Relaxed structures from a DFT study of interstitial Ru in LiTaO3 (R3c)

They can include metastable forms and reference structures, such as a clean host or a free molecule. Learned potentials proposed many of the starting structures, and made any amorphous part.

A periodic cell (Li38O114RuTa38, charge +3, atomic moments summing to 1 μB), relaxed in r2SCAN:
191
Lattice="7.706 10.3812 4.6005 12.8434 -1.483 -4.6005 -5.1374 11.8642 -4.6005" pbc="T T T"
Li 7.714 10.379 -9.16
O 8.352 8.95 -7.525
O 6.148 10.546 -7.523
O 8.638 11.671 -7.516
Li 5.142 8.899 -6.892
Li 10.268 8.893 -6.872
Li 7.694 13.347 -6.86
Ta 10.281 5.914 -6.182
Ta 2.568 10.412 -6.167
Ta 7.73 10.406 -6.198
Ta 10.252 14.818 -6.168
O 11.922 14.635 -5.251
O 12.202 3.01 -5.235
O 9.285 4.6 -5.212
O 6.807 5.721 -5.215
O 11.949 5.719 -5.227
O 4.512 7.462 -5.232
O 9.648 7.451 -5.219
O 1.557 9.073 -5.231
O 6.724 9.056 -5.222
O 11.838 9.059 -5.232
O -0.927 10.195 -5.226
O 4.225 10.184 -5.227
O 9.362 10.163 -5.22
O 1.919 11.933 -5.214
O 7.071 11.913 -5.22
O 12.196 11.913 -5.229
O 4.132 13.501 -5.209
O 9.278 13.517 -5.221
O 6.791 14.612 -5.226
O 9.652 16.362 -5.189
O 11.84 17.975 -5.181
Li 2.57 7.415 -4.935
Li 10.247 2.935 -4.574
Li 7.731 7.4 -4.583
Li 12.781 7.432 -4.61
Li 0 11.895 -4.581
Li 5.138 11.867 -4.564
Li 10.273 11.861 -4.565
Li 7.716 16.311 -4.571
Li 12.842 16.317 -4.574
Ta 10.273 0 -3.878
Ta 7.725 4.447 -3.868
Ta 12.771 4.368 -3.929
Ta 5.208 8.913 -3.939
Ta 10.292 8.88 -3.899
Ta -0.055 8.955 -3.944
Ta 7.692 13.345 -3.862
Ta -2.563 13.366 -3.894
Ta 2.561 13.362 -3.866
Ta 12.845 13.35 -3.882
Ta 15.42 17.786 -3.863
Ta 10.276 17.796 -3.782
O 3.287 5.952 -2.993
O 13.647 5.954 -2.972
O 0.954 7.524 -2.99
O 3.472 8.74 -2.984
O -1.926 14.926 -2.951
O 8.626 -0.205 -2.923
O 5.786 1.541 -2.909
O 10.918 1.54 -2.935
O 3.577 3.125 -2.924
O 8.723 3.123 -2.916
O 13.838 3.138 -2.921
O 6.071 4.239 -2.919
O 11.2 4.26 -2.917
O 8.355 5.987 -2.916
O 6.13 7.582 -2.916
O 11.322 7.552 -2.949
O -1.647 8.687 -2.924
O 8.635 8.69 -2.928
O 13.774 8.684 -2.921
O 0.645 10.413 -2.917
O 5.776 10.43 -2.922
O 10.93 10.411 -2.919
O 16.068 10.42 -2.916
O -1.565 12.031 -2.928
O 3.568 12.034 -2.916
O 8.715 12.021 -2.929
O 13.854 12.026 -2.933
O 0.914 13.14 -2.916
O 6.051 13.136 -2.909
O 11.197 13.131 -2.928
O 16.326 13.131 -2.916
O 3.209 14.891 -2.917
O 8.341 14.88 -2.923
O 13.492 14.881 -2.928
O 0.981 16.468 -2.909
O 6.141 16.469 -2.925
O 11.27 16.459 -2.881
O 16.424 16.467 -2.909
O 3.485 17.582 -2.936
O 8.621 17.603 -2.882
O 13.77 17.58 -2.92
O 10.935 19.327 -2.881
Li 7.71 1.49 -2.264
Li -0.049 5.891 -2.334
Li 5.197 5.904 -2.322
Li 10.282 5.938 -2.256
Li 2.565 10.43 -2.324
Li 7.705 10.391 -2.274
Li 12.854 10.389 -2.261
Li -0.011 14.828 -2.255
Li 5.13 14.826 -2.266
Li 10.276 14.825 -2.299
Li 15.417 14.823 -2.267
Li 7.704 19.28 -2.293
Ta 2.563 7.386 -1.973
Li 15.426 5.937 -1.725
Ta 0.012 2.918 -1.612
Ta 10.27 2.946 -1.559
Ta 5.15 2.982 -1.577
Ta 7.739 7.441 -1.609
Ta 12.843 7.44 -1.558
Ta 18.006 7.406 -1.56
Ta 10.292 11.823 -1.605
Ta -0.031 11.877 -1.605
Ta 5.119 11.863 -1.577
Ta 15.4 11.878 -1.561
Ta 2.592 16.315 -1.558
Ta 7.681 16.295 -1.568
Ta 12.873 16.296 -1.568
Ta 5.102 20.767 -1.6
O 1.933 0.059 -0.622
O 4.137 1.666 -0.616
O 1.649 2.755 -0.631
O 6.788 2.774 -0.611
O 4.494 4.532 -0.63
O 9.643 4.496 -0.628
O 1.626 6.068 -0.641
O 6.695 6.105 -0.626
O 11.852 6.084 -0.646
O 9.357 7.21 -0.627
O 14.484 7.195 -0.587
O 4.183 7.283 -0.617
O 1.893 8.9 -0.635
O 7.068 8.948 -0.631
O 12.204 8.937 -0.617
O 17.332 8.943 -0.642
O 4.114 10.522 -0.623
O 9.265 10.538 -0.623
O 14.398 10.542 -0.626
O 19.552 10.537 -0.626
O 6.769 11.647 -0.619
O 17.054 11.646 -0.627
O 1.643 11.65 -0.624
O 11.922 11.65 -0.62
O 4.482 13.389 -0.613
O 9.617 13.373 -0.629
O 14.768 13.402 -0.611
O 1.563 14.999 -0.626
O 6.692 14.974 -0.613
O 11.848 14.971 -0.633
O 4.226 16.104 -0.61
O 9.348 16.089 -0.632
O 7.049 17.846 -0.632
O 1.936 17.853 -0.626
O 4.137 19.444 -0.617
O 1.649 20.557 -0.618
Li 2.591 4.395 -0.015
Li 7.742 4.442 0.027
Li 5.186 8.945 0.009
Li 10.275 8.899 0.04
Li 15.412 8.893 0.03
Li 7.68 13.329 0.015
Li 12.852 13.343 0.035
Li 2.558 13.377 0.029
Li 5.135 17.79 0.035
Ru 2.555 7.438 0.568
Ta 10.253 14.744 0.65
Ta 5.235 5.912 0.693
Ta 10.276 5.927 0.721
Ta 7.689 10.373 0.702
Ta 12.852 10.395 0.74
Ta 2.544 10.466 0.695
Ta 5.129 14.812 0.734
O 3.425 5.875 1.622
O 3.508 8.965 1.648
O 5.78 7.454 1.683
O 10.913 7.465 1.674
O 8.695 9.058 1.683
O 13.854 9.066 1.68
O 6.031 10.153 1.656
O 11.195 10.172 1.674
O 8.353 11.907 1.669
O 6.146 13.497 1.683
O 8.642 14.628 1.68
O 5.775 16.352 1.682
Li 7.714 7.402 2.343
Li 5.141 11.855 2.345
Li 10.289 11.856 2.331

A periodic cell (Li38O114RuTa38, charge +6, atomic moments summing to 1.9 μB), relaxed in r2SCAN:
191
Lattice="7.706 10.3812 4.6005 12.8434 -1.483 -4.6005 -5.1374 11.8642 -4.6005" pbc="T T T"
Li 7.732 10.428 -9.151
O 8.37 8.928 -7.507
O 6.147 10.552 -7.532
O 8.633 11.668 -7.529
Li 5.134 8.89 -7.063
Li 10.248 8.877 -6.858
Li 7.719 13.384 -6.911
Ta 10.295 5.918 -6.162
Ta 2.496 10.398 -6.233
Ta 7.748 10.422 -6.226
Ta 10.309 14.863 -6.197
O 4.456 7.442 -5.281
O 6.731 9.031 -5.277
O 4.211 10.214 -5.286
O 12.208 3.023 -5.21
O 9.271 4.6 -5.209
O 6.767 5.713 -5.202
O 11.949 5.711 -5.236
O 9.645 7.445 -5.2
O 1.555 9.074 -5.209
O 11.848 9.058 -5.204
O -0.952 10.194 -5.241
O 9.35 10.161 -5.215
O 1.929 11.919 -5.224
O 7.073 11.9 -5.206
O 12.202 11.903 -5.232
O 4.133 13.526 -5.204
O 9.291 13.514 -5.235
O 6.786 14.625 -5.215
O 11.929 14.612 -5.226
O 9.632 16.367 -5.227
O 11.874 17.897 -5.152
Li 2.534 7.412 -4.704
Li 7.72 7.389 -4.687
Li 5.144 11.89 -4.678
Li 10.285 2.971 -4.562
Li 12.807 7.375 -4.56
Li 10.286 11.839 -4.607
Li 0.008 11.895 -4.616
Li 7.684 16.318 -4.563
Li 12.869 16.26 -4.553
Ta 5.127 8.904 -4.182
Ta 7.691 4.343 -3.954
Ta -0.097 8.967 -3.968
Ta 12.859 4.461 -3.865
Ta 10.281 8.889 -3.871
Ta 12.867 13.312 -3.908
Ta -2.561 13.39 -3.909
Ta 2.562 13.358 -3.871
Ta 7.784 13.383 -3.948
Ta 10.277 0.045 -3.843
Ta 10.223 17.77 -3.836
Ta 15.458 17.757 -3.832
O 8.619 -0.192 -2.925
O 5.776 1.524 -2.915
O 10.935 1.547 -2.91
O 3.573 3.134 -2.917
O 8.721 3.114 -2.926
O 13.881 3.137 -2.939
O 6.066 4.226 -2.928
O 11.222 4.244 -2.91
O 8.33 5.947 -2.917
O 3.233 5.983 -2.887
O 13.489 6.01 -2.93
O 0.963 7.587 -2.932
O 6.098 7.65 -2.91
O 11.277 7.574 -2.906
O -1.668 8.679 -2.926
O 3.549 8.677 -2.932
O 8.604 8.704 -2.885
O 13.75 8.714 -2.919
O 0.623 10.421 -2.929
O 5.723 10.374 -2.933
O 10.905 10.427 -2.919
O 16.087 10.378 -2.929
O -1.58 12.019 -2.922
O 3.559 12.006 -2.886
O 8.711 12.038 -2.928
O 13.849 11.991 -2.94
O 0.915 13.129 -2.926
O 6.084 13.141 -2.919
O 11.196 13.141 -2.916
O 16.327 13.095 -2.937
O -1.906 14.894 -2.936
O 3.208 14.876 -2.905
O 8.344 14.893 -2.925
O 13.491 14.857 -2.928
O 0.981 16.431 -2.907
O 16.426 16.43 -2.903
O 6.117 16.489 -2.909
O 11.256 16.457 -2.91
O 3.451 17.569 -2.933
O 8.589 17.595 -2.906
O 13.775 17.566 -2.929
O 10.894 19.322 -2.931
Li 5.171 5.907 -2.541
Li 2.53 10.365 -2.533
Li 7.694 10.42 -2.548
Li 7.725 1.469 -2.261
Li -0.058 5.901 -2.275
Li 10.314 5.898 -2.276
Li 15.435 14.786 -2.311
Li 5.14 14.874 -2.276
Li 10.266 14.853 -2.262
Li 7.65 19.271 -2.321
Li 15.351 5.897 -2.22
Li 12.805 10.385 -2.236
Li 0.002 14.788 -2.232
Ta 2.421 7.426 -1.752
Li 5.116 8.933 -1.802
Ta 7.75 7.298 -1.722
Ta 5.201 11.957 -1.71
Ta 5.169 2.92 -1.634
Ta -0.028 2.989 -1.555
Ta 10.269 2.984 -1.565
Ta 12.834 7.383 -1.556
Ta 15.419 11.803 -1.602
Ta -0.078 11.858 -1.648
Ta 10.296 11.916 -1.641
Ta 12.855 16.246 -1.624
Ta 2.604 16.318 -1.552
Ta 7.683 16.297 -1.565
Ta 5.065 20.779 -1.608
Ta 18.003 7.389 -1.313
O 9.262 10.488 -0.653
O 1.681 11.683 -0.668
O 1.92 0.061 -0.629
O 4.129 1.658 -0.627
O 1.64 2.755 -0.619
O 6.772 2.77 -0.603
O 4.454 4.528 -0.649
O 9.624 4.522 -0.637
O 1.613 6.127 -0.617
O 6.647 6.139 -0.608
O 11.82 6.098 -0.607
O 9.288 7.23 -0.609
O 14.512 7.184 -0.647
O 1.982 8.945 -0.607
O 12.203 8.942 -0.62
O 17.284 8.927 -0.569
O 14.391 10.532 -0.628
O 19.521 10.529 -0.644
O 6.769 11.605 -0.61
O 11.906 11.648 -0.63
O 17.064 11.635 -0.636
O 4.494 13.338 -0.613
O 9.624 13.379 -0.602
O 14.76 13.363 -0.636
O 1.561 14.993 -0.618
O 6.676 14.971 -0.634
O 11.827 14.988 -0.617
O 4.221 16.087 -0.605
O 9.33 16.096 -0.603
O 7.048 17.845 -0.616
O 1.928 17.865 -0.64
O 4.118 19.435 -0.628
O 4.334 7.513 -0.527
O 6.738 8.895 -0.545
O 4.296 10.342 -0.547
O 1.684 20.608 -0.539
Li 7.752 4.432 0.036
Li 2.51 4.45 -0.01
Li 10.302 8.843 -0.01
Li 15.36 8.891 0.033
Li 12.808 13.339 -0.004
Li 2.594 13.403 -0.007
Li 7.688 13.394 0.032
Li 5.138 17.772 0.04
Ru 5.125 8.902 0.473
Ta 2.398 10.492 0.627
Ta 7.866 10.484 0.646
Ta 5.137 5.734 0.668
Ta 10.251 5.933 0.734
Ta 12.795 10.375 0.695
Ta 5.141 14.806 0.737
Ta 10.26 14.817 0.727
O 3.507 5.782 1.677
O 5.757 7.505 1.687
O 10.876 7.484 1.661
O 3.636 9.066 1.655
O 8.638 9.052 1.674
O 13.822 9.057 1.668
O 6.021 10.126 1.671
O 11.163 10.18 1.662
O 8.39 11.912 1.683
O 6.166 13.48 1.669
O 8.622 14.618 1.693
O 5.772 16.33 1.695
Li 7.745 7.378 2.354
Li 5.137 11.919 2.364
Li 10.304 11.886 2.367

A periodic cell (Li38O114RuTa38, charge +5, atomic moments summing to 2.8 μB), relaxed in r2SCAN:
191
Lattice="7.706 10.3812 4.6005 12.8434 -1.483 -4.6005 -5.1374 11.8642 -4.6005" pbc="T T T"
Li 7.715 10.379 -9.154
O 8.354 8.949 -7.535
O 6.157 10.547 -7.534
O 8.646 11.682 -7.521
Li 5.157 8.9 -6.935
Li 10.249 8.878 -6.894
Li 7.673 13.35 -6.862
Ta 10.296 5.906 -6.19
Ta 2.571 10.425 -6.174
Ta 7.751 10.425 -6.217
Ta 10.23 14.793 -6.153
Li 2.57 7.414 -5.263
O 11.914 14.634 -5.261
O 12.22 3.011 -5.245
O 9.3 4.592 -5.211
O 6.815 5.716 -5.219
O 11.974 5.713 -5.225
O 9.658 7.441 -5.22
O 4.521 7.462 -5.235
O 1.553 9.082 -5.234
O 6.742 9.056 -5.235
O 11.843 9.055 -5.241
O -0.938 10.206 -5.236
O 4.229 10.19 -5.234
O 9.372 10.158 -5.231
O 1.918 11.94 -5.219
O 7.072 11.907 -5.221
O 12.195 11.911 -5.24
O 4.131 13.499 -5.21
O 9.28 13.501 -5.219
O 6.798 14.596 -5.244
O 9.648 16.353 -5.19
O 11.84 17.973 -5.188
Li 10.217 2.896 -4.619
Li 7.753 7.384 -4.633
Li 12.775 7.436 -4.628
Li 0.003 11.918 -4.634
Li 5.129 11.866 -4.576
Li 10.269 11.856 -4.554
Li 7.7 16.298 -4.58
Li 12.858 16.314 -4.578
Ta 5.251 8.925 -3.984
Ta -0.08 8.98 -3.983
Ta 10.274 -0.006 -3.887
Ta 12.727 4.332 -3.95
Ta 7.738 4.445 -3.875
Ta 10.312 8.873 -3.922
Ta 7.674 13.34 -3.857
Ta -2.565 13.39 -3.922
Ta 2.556 13.373 -3.876
Ta 12.84 13.351 -3.888
Ta 15.435 17.77 -3.855
Ta 10.275 17.794 -3.784
O 10.916 1.543 -2.954
O 3.313 5.945 -3.002
O 13.736 5.927 -2.989
O 0.924 7.505 -3.001
O 11.347 7.54 -2.971
O 3.47 8.796 -3.001
O 13.864 12.02 -2.956
O -1.927 14.953 -2.971
O 3.48 17.576 -2.956
O 8.627 -0.213 -2.936
O 5.786 1.545 -2.902
O 3.582 3.132 -2.928
O 8.729 3.12 -2.92
O 13.857 3.152 -2.946
O 6.081 4.238 -2.917
O 11.209 4.277 -2.898
O 8.357 5.989 -2.923
O 6.118 7.589 -2.916
O -1.646 8.679 -2.928
O 8.642 8.696 -2.943
O 13.784 8.67 -2.945
O 0.643 10.402 -2.916
O 5.772 10.433 -2.929
O 10.934 10.398 -2.92
O 16.08 10.405 -2.904
O -1.577 12.033 -2.943
O 3.564 12.043 -2.917
O 8.714 12.019 -2.935
O 0.911 13.139 -2.921
O 6.044 13.134 -2.902
O 11.195 13.121 -2.934
O 16.32 13.125 -2.923
O 3.209 14.897 -2.925
O 8.333 14.877 -2.931
O 13.485 14.881 -2.937
O 0.972 16.464 -2.903
O 6.146 16.474 -2.937
O 11.261 16.471 -2.862
O 16.428 16.461 -2.902
O 8.635 17.604 -2.862
O 13.773 17.573 -2.931
O 10.929 19.312 -2.862
Li -0.08 5.869 -2.4
Li 5.23 5.891 -2.407
Li 2.556 10.481 -2.407
Li 7.712 1.49 -2.277
Li 7.703 10.413 -2.295
Li 12.863 10.407 -2.263
Li 5.129 14.83 -2.28
Li 10.267 14.81 -2.333
Li 15.418 14.82 -2.276
Li 7.694 19.294 -2.333
Li 10.291 5.937 -2.241
Li -0.012 14.839 -2.244
Ta 2.569 7.415 -2.137
Li 15.415 5.933 -1.672
Ta 7.766 7.468 -1.651
Ta -0.076 11.887 -1.65
Ta 0.018 2.887 -1.65
Ta 10.265 2.933 -1.562
Ta 5.151 2.995 -1.589
Ta 18.036 7.392 -1.552
Ta 12.836 7.472 -1.552
Ta 10.292 11.802 -1.616
Ta 5.106 11.859 -1.589
Ta 15.39 11.888 -1.56
Ta 2.604 16.319 -1.56
Ta 7.668 16.291 -1.573
Ta 12.883 16.288 -1.572
Ta 5.077 20.777 -1.616
O 11.856 6.094 -0.659
O 17.333 8.931 -0.66
O 1.929 0.069 -0.63
O 4.139 1.675 -0.62
O 1.649 2.762 -0.64
O 6.784 2.787 -0.61
O 4.478 4.545 -0.625
O 9.655 4.494 -0.637
O 6.694 6.113 -0.645
O 1.701 6.154 -0.598
O 9.357 7.209 -0.64
O 14.478 7.197 -0.589
O 4.096 7.293 -0.598
O 1.912 8.797 -0.599
O 7.06 8.944 -0.641
O 12.192 8.941 -0.617
O 4.101 10.503 -0.624
O 9.251 10.532 -0.63
O 14.382 10.542 -0.644
O 19.549 10.537 -0.638
O 1.634 11.637 -0.646
O 6.755 11.644 -0.621
O 17.049 11.635 -0.638
O 11.916 11.65 -0.622
O 4.469 13.378 -0.611
O 9.611 13.361 -0.634
O 14.765 13.402 -0.61
O 1.555 15.01 -0.638
O 6.683 14.968 -0.618
O 11.85 14.971 -0.632
O 4.227 16.105 -0.611
O 9.341 16.081 -0.634
O 7.042 17.845 -0.634
O 1.942 17.866 -0.644
O 4.134 19.448 -0.62
O 1.65 20.563 -0.617
Li 2.585 4.377 -0.029
Li 7.801 4.424 0.009
Li 5.192 8.945 -0.027
Li 10.271 8.903 0.046
Li 15.405 8.909 0.022
Li 7.66 13.319 -0.034
Li 2.543 13.437 0.009
Li 12.851 13.353 0.025
Li 5.139 17.786 0.024
Ta 5.298 5.889 0.649
Ru 2.57 7.415 0.606
Ta 2.526 10.54 0.649
Ta 10.244 14.718 0.618
Ta 10.281 5.931 0.712
Ta 7.667 10.36 0.678
Ta 12.853 10.412 0.744
Ta 5.122 14.803 0.725
O 3.412 5.965 1.612
O 3.404 8.869 1.612
O 5.995 10.131 1.63
O 5.756 7.455 1.655
O 10.904 7.472 1.665
O 8.678 9.059 1.68
O 13.856 9.073 1.67
O 11.191 10.174 1.666
O 8.348 11.895 1.658
O 6.147 13.497 1.68
O 8.652 14.635 1.687
O 5.77 16.341 1.685
Li 7.721 7.382 2.338
Li 10.306 11.85 2.307
Li 5.135 11.847 2.359

A periodic cell (Li16O48RuTa16), relaxed in r2SCAN:
81
Lattice="5.1374 -8.8982 0 -5.1374 -8.8982 0 -5.1374 -2.9661 -9.201" pbc="T T T"
Li -2.567 -16.279 -9.178
Li -5.087 -11.871 -9.139
Li -0.085 -11.847 -9.149
Ru -2.599 -7.415 -8.551
Ta -5.273 -14.877 -8.479
Ta -7.724 -10.4 -8.507
Ta -5.041 -5.985 -8.495
Ta -2.536 -10.163 -8.312
O -4.205 -19.527 -7.48
O -4.243 -16.161 -7.485
O -1.64 -15.087 -7.521
O -4.575 -13.299 -7.509
Li -2.589 -13.348 -7.55
O -6.724 -11.688 -7.487
O -1.507 -11.738 -7.501
O -4.24 -10.544 -7.482
O -7.127 -8.854 -7.511
O -4.427 -4.481 -7.483
O -6.871 -14.877 -7.308
O -4.254 -7.343 -7.302
Li -5.242 -8.953 -6.787
O -1.837 -9.37 -6.699
Li 0.11 -8.957 -6.722
Li -2.605 -4.361 -6.748
Ta -2.579 -16.298 -6.227
Ta -5.153 -11.888 -6.21
Ta -0.018 -11.902 -6.211
Ta -2.512 -7.528 -6.049
O -3.576 -17.654 -5.201
O -3.298 -14.797 -5.228
O -0.952 -13.285 -5.205
O -3.484 -12.013 -5.224
O -5.836 -10.333 -5.203
O -6.14 -7.626 -5.173
O -3.449 -3.25 -5.215
O -6.115 -13.149 -5.134
O -0.843 -7.586 -5.086
O -0.464 -10.499 -5.006
O -3.645 -8.704 -5.042
O -3.183 -5.965 -5.014
Li -2.475 -10.301 -4.94
Li 2.529 -10.43 -4.553
Li -5.1 -6.025 -4.632
Li -0.024 -5.885 -4.548
Ta -2.565 -13.36 -4.094
Ta -5.234 -8.965 -3.87
Ta -2.607 -4.426 -3.858
Ta 0.081 -8.888 -3.829
O -1.622 -14.607 -2.865
O -4.153 -13.589 -2.886
O -1.982 -11.878 -2.892
O -4.207 -10.212 -2.888
O -1.641 -9.083 -2.936
O -4.601 -7.37 -2.857
O -1.539 -5.766 -2.86
O -1.699 -18.004 -2.821
O 0.905 -13.499 -2.804
O 1.004 -10.212 -2.8
O 0.727 -7.408 -2.775
O -1.954 -2.929 -2.83
Li -0.04 -11.805 -2.394
Li -2.621 -7.408 -2.421
Li -0.017 -2.972 -2.284
Li 2.606 -7.445 -2.139
Ta -2.576 -10.32 -1.673
Ta 0.004 -14.87 -1.618
Li -2.622 -13.302 -1.626
Ta -0.054 -5.944 -1.597
Ta 2.537 -10.358 -1.467
O -3.658 -11.644 -0.766
O -0.851 -13.341 -0.574
O -0.994 -10.607 -0.596
O -3.238 -8.817 -0.643
O -0.98 -7.267 -0.568
O -3.52 -6.111 -0.587
O -0.64 -4.421 -0.591
O -1.032 -16.068 -0.5
O 1.508 -11.674 -0.492
O 1.974 -8.824 -0.483
O 1.66 -5.962 -0.507
O -0.977 -1.704 -0.483

A periodic cell (Li16O48RuTa16), relaxed in r2SCAN:
81
Lattice="5.1374 -8.8982 0 -5.1374 -8.8982 0 -5.1374 -2.9661 -9.201" pbc="T T T"
Li -10.212 -11.793 -9.199
Li -2.589 -16.274 -9.132
Li -5.093 -11.836 -9.15
Ta -7.614 -10.4 -8.509
Ta -2.609 -10.289 -8.468
Ta -5.199 -5.914 -8.48
Ta -5.154 -14.777 -8.448
Li -4.907 -17.811 -8.057
O -2 -8.5 -7.845
O -4.111 -19.654 -7.607
O -4.153 -16.138 -7.522
O -1.684 -15.042 -7.511
O -4.445 -13.267 -7.498
O -6.654 -11.725 -7.518
O -4.288 -10.532 -7.525
O -7.087 -8.858 -7.482
O -4.249 -7.264 -7.471
O -4.465 -4.472 -7.461
O -6.763 -14.912 -7.424
O -1.595 -11.638 -7.378
Li -7.662 -13.284 -6.811
Li -2.554 -13.346 -6.835
Li -5.198 -8.889 -6.796
Ru -1.326 -9.764 -6.418
Ta -2.7 -7.337 -6.252
Ta 0.095 -11.915 -6.18
Ta -5.109 -11.832 -6.179
Ta -2.634 -16.345 -6.15
O -1.022 -7.916 -5.325
O -3.258 -14.784 -5.214
O -1 -13.251 -5.23
O -6.098 -13.164 -5.184
O -3.48 -12.046 -5.189
O -5.78 -10.316 -5.187
O -3.693 -8.618 -5.189
O -6.134 -7.596 -5.164
O -3.195 -5.838 -5.2
O -3.376 -3.148 -5.222
O -3.562 -17.669 -5.143
O -0.541 -10.659 -4.783
Li -5.133 -5.939 -4.617
Li 2.597 -10.364 -4.524
Li 0.019 -5.893 -4.543
Li -2.718 -10.374 -4.381
Ta -2.545 -13.341 -3.913
Ta -5.171 -8.872 -3.858
Ta -2.526 -4.393 -3.861
Ta 0.009 -8.926 -3.833
O 0.609 -7.344 -2.957
O -1.661 -17.957 -2.862
O -1.573 -14.662 -2.892
O -4.225 -13.555 -2.94
O 0.946 -13.506 -2.915
O -1.965 -11.852 -2.856
O -4.138 -10.201 -2.907
O -1.662 -9.116 -2.893
O -4.479 -7.341 -2.893
O -1.58 -5.789 -2.94
O -1.888 -2.891 -2.87
O 1.03 -10.179 -2.794
Li -5.103 -11.845 -2.28
Li 0.005 -11.832 -2.254
Li -2.554 -7.448 -2.3
Li 2.522 -7.382 -2.258
Ta 0.013 -14.802 -1.638
Ta -2.571 -10.385 -1.552
Ta -0.016 -5.89 -1.613
Ta 2.575 -10.346 -1.518
O -3.197 -8.826 -0.659
O -0.987 -7.263 -0.654
O 1.624 -6.134 -0.698
O -0.586 -13.254 -0.62
O -3.585 -11.709 -0.596
O 1.591 -11.666 -0.561
O -0.922 -10.564 -0.588
O -0.68 -4.379 -0.633
O -0.89 -1.623 -0.557
O -0.955 -16.068 -0.542
O 1.961 -8.829 -0.546
O -3.538 -6.102 -0.524
Li -2.544 -13.352 -0.21

A periodic cell (Li16O48RuTa16, charge +6, atomic moments summing to 1.9 μB), relaxed in r2SCAN:
81
Lattice="5.1374 -8.8982 0 -5.1374 -8.8982 0 -5.1374 -2.9661 -9.201" pbc="T T T"
Ta -7.612 -10.344 -8.532
Ta -2.66 -10.308 -8.539
Ta -5.163 -6.048 -8.547
Ta -5.138 -14.831 -8.33
O -4.244 -19.395 -7.566
O -1.661 -11.784 -7.598
O -4.383 -4.45 -7.591
O -1.593 -15.043 -7.464
O -6.734 -11.66 -7.467
O -4.246 -10.575 -7.513
O -1.954 -8.897 -7.471
O -7.032 -8.844 -7.507
O -4.135 -7.283 -7.514
O -4.116 -16.154 -7.428
O -6.79 -15.057 -7.428
O -4.508 -13.287 -7.425
Li -5.173 -17.717 -7.005
Li -7.616 -13.36 -6.999
Li -2.627 -13.422 -7.017
Li -5.133 -8.896 -6.806
Ta -0.02 -11.898 -6.727
Ta -2.513 -16.402 -6.192
Ta -5.107 -11.778 -6.188
Ta -2.667 -7.421 -6.187
O -3.56 -17.664 -5.151
O -3.194 -14.788 -5.224
O -6.168 -13.159 -5.213
O -0.902 -13.094 -5.183
O -0.597 -10.476 -5.156
O -5.765 -10.312 -5.18
O -3.595 -8.734 -5.183
O -0.94 -7.653 -5.211
O -6.056 -7.638 -5.173
O -3.239 -5.879 -5.158
O -3.64 -3.138 -5.16
O -3.489 -12.043 -5.146
Li -5.15 -14.826 -4.889
Li -7.609 -10.335 -4.562
Li -2.661 -10.32 -4.573
Li -5.144 -6.022 -4.573
Ta -2.712 -13.467 -3.957
Ru 0.006 -11.852 -3.974
Ta -0.022 -8.72 -3.925
Ta -2.409 -4.51 -3.92
Ta -5.137 -8.894 -3.842
O 0.812 -13.297 -2.97
O -1.6 -11.875 -2.972
O 0.832 -10.417 -2.963
O -1.654 -18.056 -2.886
O -1.557 -14.588 -2.907
O -4.246 -13.531 -2.895
O -4.069 -10.205 -2.892
O -1.599 -9.176 -2.911
O 0.689 -7.351 -2.887
O -4.533 -7.317 -2.899
O -1.575 -5.819 -2.891
O -1.995 -2.931 -2.914
Li -2.532 -16.355 -2.302
Li -5.109 -11.809 -2.324
Li -2.629 -7.415 -2.309
Li 0.026 -11.845 -1.62
Ta -0.002 -5.932 -1.575
Ta -0.046 -14.84 -1.526
Ta 2.597 -10.411 -1.521
Ta -2.564 -10.334 -1.507
O -3.573 -11.731 -0.667
O 1.901 -8.839 -0.667
O -3.482 -6.136 -0.651
O -1.03 -16.143 -0.613
Li -5.148 -8.893 -0.607
O -3.211 -8.843 -0.593
O -0.977 -7.28 -0.61
O 1.641 -6.089 -0.603
O -0.695 -4.425 -0.613
O -0.92 -1.707 -0.598
O -0.6 -13.297 -0.537
O 1.556 -11.667 -0.52
O -0.947 -10.619 -0.523
Li -2.526 -13.295 -0.004
Li 2.497 -13.337 -0.008
Li 0.02 -8.952 -0.006
